Relaxed structures: MgAuBiTe3

Films of MgAuBiTe3 were cut with (010), (100) or (110) faces. Each has the bulk's composition, and bare surfaces. Indices refer to the conventional cell of the ordered crystal (P21/m). The in-plane lattice was held at the bulk's, and all atoms relaxed.

The (010) surface of MgAuBiTe3 (P21/m), 8.8 Å film, relaxed in PBEsol:
24
Lattice="9.3697 0.012 0 -1.408 8.3854 0 0 0 19.594" pbc="T T F"
Te 4.643 1.802 6.032
Te 0.247 3.29 5.974
Te -0.203 7.615 6.066
Bi 6.357 7.076 7.078
Mg 7.058 2.8 7.157
Au 3.451 7.905 7.302
Mg 0.579 5.48 7.726
Bi 1.414 1.501 7.961
Te 3.349 5.571 8.455
Au 4.416 2.298 8.596
Te 7.976 0.863 8.982
Te 7.343 5.035 8.955
Te 0.618 3.363 10.639
Te -0.014 7.534 10.612
Au 3.546 6.099 10.998
Te 4.613 2.826 11.139
Bi 6.547 6.897 11.632
Mg 7.383 2.918 11.868
Au 4.511 0.493 12.292
Mg 0.903 5.597 12.437
Bi 1.605 1.321 12.516
Te 8.165 0.782 13.528
Te 7.715 5.108 13.62
Te 3.318 6.595 13.562

The (100) surface of MgAuBiTe3 (P21/m), 8.4 Å film, relaxed in PBEsol:
12
Lattice="4.3929 0 0 0 9.3697 0 0 0 19.8648" pbc="T T F"
Te 3.295 8.52 6.192
Te 3.295 3.895 7.601
Bi 1.098 7.257 7.77
Mg 3.295 1.186 8.179
Au 1.098 3.415 9.095
Te 1.098 0.125 9.643
Te 3.295 6.407 10.222
Au 3.295 3.117 10.77
Mg 1.098 5.347 11.685
Bi 3.295 8.645 12.095
Te 1.098 2.638 12.263
Te 1.098 7.382 13.673

The (100) surface of MgAuBiTe3 (P21/m), 8.4 Å film, relaxed in r2SCAN:
12
Lattice="4.4279 0 0 0 9.5895 0 0 0 19.8648" pbc="T T F"
Te 3.321 8.522 6.062
Te 3.321 3.802 7.585
Bi 1.107 7.391 7.712
Mg 3.321 1.062 7.973
Au 1.107 3.515 9.098
Te 1.107 0.119 9.464
Te 3.321 6.567 10.401
Au 3.321 3.171 10.767
Mg 1.107 5.623 11.892
Bi 3.321 8.884 12.153
Te 1.107 2.884 12.279
Te 1.107 7.753 13.802

The (110) surface of MgAuBiTe3 (P21/m), 7.8 Å film, relaxed in PBEsol:
24
Lattice="9.3697 0.0107 0 -1.408 9.4663 0 0 0 20.071" pbc="T T F"
Te 0.132 8.33 6.633
Bi 6.619 7.501 6.859
Te 3.566 5.496 7.51
Te 4.869 1.25 7.568
Te 7.51 4.801 7.563
Au 3.72 8.104 7.598
Mg 0.802 5.833 7.738
Te 0.699 2.594 8.42
Mg 7.267 1.993 8.942
Bi 0.178 9.447 9.438
Te 6.618 8.697 9.499
Au 4.452 0.494 10.029
Au 3.505 4.905 10.042
Bi 6.371 5.418 10.633
Te -0.069 6.168 10.571
Mg 0.69 3.406 11.129
Te 7.258 2.805 11.651
Mg 5.747 9.032 12.333
Te 0.447 0.598 12.508
Te 3.088 4.149 12.503
Au 2.829 6.761 12.473
Te 2.983 9.369 12.561
Bi -0.07 7.364 13.212
Te 6.417 6.535 13.438

The (110) surface of MgAuBiTe3 (P21/m), 7.8 Å film, relaxed in r2SCAN:
24
Lattice="9.5894 -0.0792 0 -1.5319 9.6245 0 0 0 20.071" pbc="T T F"
Te -0.012 8.534 6.596
Bi 6.725 7.551 6.843
Te 7.657 4.853 7.48
Te 3.478 5.641 7.481
Te 5.025 1.251 7.617
Au 3.703 8.246 7.595
Mg 0.707 6.045 7.699
Te 0.672 2.631 8.437
Mg 7.469 1.911 8.935
Bi 1.573 0.037 9.425
Te 6.702 8.763 9.495
Au 3.569 4.961 10.006
Au 4.523 0.444 10.065
Bi 6.519 5.368 10.646
Te -0.142 6.267 10.576
Mg 0.623 3.494 11.136
Te 7.419 2.774 11.634
Mg 5.853 8.984 12.372
Te 3.066 4.154 12.454
Au 2.857 6.783 12.476
Te 0.435 0.552 12.591
Te 3.082 9.389 12.59
Bi -0.165 7.478 13.228
Te 6.572 6.495 13.475
